Crystal record: LiAu6Cd (P4/mmm)

The starting structure is that of Au3Cd (Pm-3m), with half of the Cd replaced by Li in one ordered arrangement.

How was it computed?
We optimised the atoms and lattice with plane-wave PBEsol in VASP, keeping the symmetry. For comparison we relaxed it with the machine-learned potential SevenNet-0.

Computing times, on virtual CPUs of a shared server
Method | k-points | One run
PBEsol (VASP) | 10×10×5 | 5.3 min on 1 CPU
SevenNet-0 | n/a | under 1 s on 1 CPU
One run is the wall time to compute the 8-atom cell from scratch, at fixed geometry with those k-points, plus any analysis of its bands, orbitals and charges, which differs between methods.

The density of states is a broadened average over interpolated bands, and can be 20% or more from the value at the Fermi level itself.

What does the calculation predict?
Property | PBEsol | SevenNet-0
Formation energy (eV/atom) | −0.243 | −0.247
Volume per atom (Å³) | 16.69 | 17.84
Bulk modulus (GPa) | n/a | 104
Density of states at E_F (states/eV per atom) | 0.31 | n/a
Highest phonon at Γ (cm⁻¹) | 324 | 291

It has no band gap in PBEsol.

What is known of its stability?
At 0 K, PBEsol finds no imaginary vibration at the zone centre.

Where are the atoms?
The crystal is tetragonal (P4/mmm). Its primitive cell in POSCAR format:
LiAu6Cd
1.0
2.8698 0 2.8698
2.8698 0 -2.8698
0 8.1083 0
Li Cd Au
1 1 6
Direct
0 0 0.5
0 0 0
0.5 0.5 0
0 0.5 0.2593
0.5 0 0.2593
0.5 0.5 0.5
0 0.5 0.7407
0.5 0 0.7407